Relaxed structures: SrAuSn3

In SrAuSn3, every Sn atom was replaced by Al, Si or Ge. Each began in the structure of SrAuSn3, and the atoms and the lattice relaxed within its symmetry.

SrAuSn3 (I4mm), relaxed in SOGGA (VASP):
{"group": "I4mm", "cell": {"a": 4.923, "c": 11.053}, "sites": [["Au", "2a", 0, 0, 0.6395], ["Sn", "2a", 0, 0, 0.4006], ["Sn", "4b", 0, 0.5, 0.2501], ["Sr", "2a", 0, 0, 0.999]]}

SrAuSn3 (I4mm), relaxed in LDA (GPAW):
{"group": "I4mm", "cell": {"a": 4.902, "c": 10.946}, "sites": [["Au", "2a", 0, 0, 0.6401], ["Sn", "2a", 0, 0, 0.4001], ["Sn", "4b", 0, 0.5, 0.2502], ["Sr", "2a", 0, 0, 0.9986]]}

SrAuAl3 (I4mm), relaxed in PBEsol (our DFT code):
{"group": "I4mm", "cell": {"a": 4.32, "c": 11.257}, "sites": [["Al", "2a", 0, 0, 0.3994], ["Al", "4b", 0, 0.5, 0.2545], ["Au", "2a", 0, 0, 0.6263], ["Sr", "2a", 0, 0, 0.0045]]}

SrAuAl3 (I4mm), relaxed in SOGGA (VASP):
{"group": "I4mm", "cell": {"a": 4.308, "c": 11.241}, "sites": [["Al", "2a", 0, 0, 0.3998], ["Al", "4b", 0, 0.5, 0.2543], ["Au", "2a", 0, 0, 0.6262], ["Sr", "2a", 0, 0, 0.0045]]}

SrAuAl3 (I4mm), relaxed in LDA (GPAW):
{"group": "I4mm", "cell": {"a": 4.292, "c": 11.141}, "sites": [["Al", "2a", 0, 0, 0.3994], ["Al", "4b", 0, 0.5, 0.2544], ["Au", "2a", 0, 0, 0.6266], ["Sr", "2a", 0, 0, 0.0044]]}

SrAuSi3 (I4mm), relaxed in SOGGA (VASP):
{"group": "I4mm", "cell": {"a": 4.361, "c": 9.866}, "sites": [["Au", "2a", 0, 0, 0.6353], ["Si", "2a", 0, 0, 0.3844], ["Si", "4b", 0, 0.5, 0.259], ["Sr", "2a", 0, 0, 0.0014]]}

SrAuSi3 (I4mm), relaxed in LDA (GPAW):
{"group": "I4mm", "cell": {"a": 4.361, "c": 9.832}, "sites": [["Au", "2a", 0, 0, 0.6354], ["Si", "2a", 0, 0, 0.3841], ["Si", "4b", 0, 0.5, 0.2591], ["Sr", "2a", 0, 0, 0.0015]]}

SrAuGe3 (I4mm), relaxed in r2SCAN (our DFT code):
{"group": "I4mm", "cell": {"a": 4.598, "c": 10.256}, "sites": [["Au", "2a", 0, 0, 0.6372], ["Ge", "2a", 0, 0, 0.3885], ["Ge", "4b", 0, 0.5, 0.2563], ["Sr", "2a", 0, 0, 0.001]]}

SrAuGe3 (I4mm), relaxed in SOGGA (VASP):
{"group": "I4mm", "cell": {"a": 4.539, "c": 10.161}, "sites": [["Au", "2a", 0, 0, 0.6363], ["Ge", "2a", 0, 0, 0.3891], ["Ge", "4b", 0, 0.5, 0.2565], ["Sr", "2a", 0, 0, 0.0007]]}

SrAuGe3 (I4mm), relaxed in LDA (GPAW):
{"group": "I4mm", "cell": {"a": 4.528, "c": 10.103}, "sites": [["Au", "2a", 0, 0, 0.6364], ["Ge", "2a", 0, 0, 0.3886], ["Ge", "4b", 0, 0.5, 0.2567], ["Sr", "2a", 0, 0, 0.0008]]}

SrAuGe3 (I4mm), held on the lattice of SrAuSn3, relaxed in r2SCAN (our DFT code):
{"group": "I4mm", "cell": {"a": 4.981, "c": 11.2}, "sites": [["Au", "2a", 0, 0, 0.6553], ["Ge", "2a", 0, 0, 0.3796], ["Ge", "4b", 0, 0.5, 0.2516], ["Sr", "2a", 0, 0, 0.0011]]}

SrAuGe3 (I4mm), held on the lattice of SrAuSn3, relaxed in PBEsol (our DFT code):
{"group": "I4mm", "cell": {"a": 4.949, "c": 11.102}, "sites": [["Au", "2a", 0, 0, 0.6445], ["Ge", "2a", 0, 0, 0.3869], ["Ge", "4b", 0, 0.5, 0.253], ["Sr", "2a", 0, 0, 0.0018]]}

SrAuGe3 (I4mm), held on the lattice of SrAuSn3, relaxed in SOGGA (VASP):
{"group": "I4mm", "cell": {"a": 4.924, "c": 11.051}, "sites": [["Au", "2a", 0, 0, 0.645], ["Ge", "2a", 0, 0, 0.3868], ["Ge", "4b", 0, 0.5, 0.253], ["Sr", "2a", 0, 0, 0.0013]]}

SrAuGe3 (I4mm), held on the lattice of SrAuSn3, relaxed in LDA (GPAW):
{"group": "I4mm", "cell": {"a": 4.902, "c": 10.945}, "sites": [["Au", "2a", 0, 0, 0.6441], ["Ge", "2a", 0, 0, 0.3874], ["Ge", "4b", 0, 0.5, 0.2533], ["Sr", "2a", 0, 0, 0.0011]]}
